Orthorhombic ZrNb3CrN5 from first principles

This crystal was built from TiNb3CrN5 (Imm2; itself made from NbN by substitution) by replacing Ti by Zr.

Method
We optimised the atoms and lattice with plane-wave r2SCAN in VASP, keeping the symmetry. For comparison we relaxed it with PBEsol (VASP) and the machine-learned potential SevenNet-l3i5.

Computing times, on virtual CPUs of a shared AMD EPYC server
Method | k-points | One run
r2SCAN (VASP) | 10×10×10 | not given
PBEsol (VASP) | 10×10×10 | not given
SevenNet-l3i5 | n/a | 1 s on 1 CPU
PBEsol+DMFT (w2dynamics) | 12×12×12 | 24 min on 16 CPUs
One run is the wall time to compute the 10-atom cell from scratch, at fixed geometry with those k-points, plus any analysis of its bands, orbitals and charges, which differs between methods. DMFT's k-points and times are for primitive cells, which can have fewer atoms, and one run covers its bands and all the iterations of its loop.

A machine-learned potential finds that this structure, once disturbed, distorts and gains at least 15 meV per atom. r2SCAN tends to overstate a metal's moments. The density of states is a broadened average over interpolated bands, and can be 20% or more from the value at the Fermi level itself. The spins were started parallel, and another order may lie lower.

Structure
data_ZrNb3CrN5
_symmetry_space_group_name_H-M 'Imm2'
_symmetry_Int_Tables_number 44
_cell_length_a 3.107
_cell_length_b 4.411
_cell_length_c 15.616
_cell_angle_alpha 90
_cell_angle_beta 90
_cell_angle_gamma 90
loop_
_atom_site_label
_atom_site_fract_x
_atom_site_fract_y
_atom_site_fract_z
N1 0 0 0.999
N2 0 0 0.61
N3 0 0 0.1986
N4 0 0 0.7919
N5 0 0 0.401
Zr1 0 0.5 0.3973
Cr1 0 0.5 0.2014
Nb1 0 0.5 0.0061
Nb2 0.5 0 0.0979
Nb3 0.5 0 0.2969

Stability
At 0 K, SevenNet-l3i5 finds it unstable, with imaginary vibration at the zone centre (down to 69i cm⁻¹).

Properties
Method | Formation energy (eV/atom) | Spin moment per atom (μB) | Volume per atom (Å³) | Density of states at E_F (states/eV per atom)
r2SCAN | −1.232 | 0.21 | 10.70 | 0.47
PBEsol | −1.219 | 0.15 | 10.38 | 0.43
SevenNet-l3i5 | −0.946 | n/a | 10.82 | n/a

It has no band gap in r2SCAN. Dynamical mean-field theory (PBEsol+DMFT in w2dynamics; U = 5.7 eV and J = 0.7 eV on Cr d; U = 3.1 eV and J = 0.48 eV on Nb d; a static U of 6 eV on N p) describes the paramagnet at 600 K. Such results depend on U and J, and some true Mott insulators stay metals. The paramagnet is a bad metal, in which d electrons of Cr scatter too strongly to form quasiparticles, so it has no mass enhancement. It has unscreened d moments of up to 2.4 μB.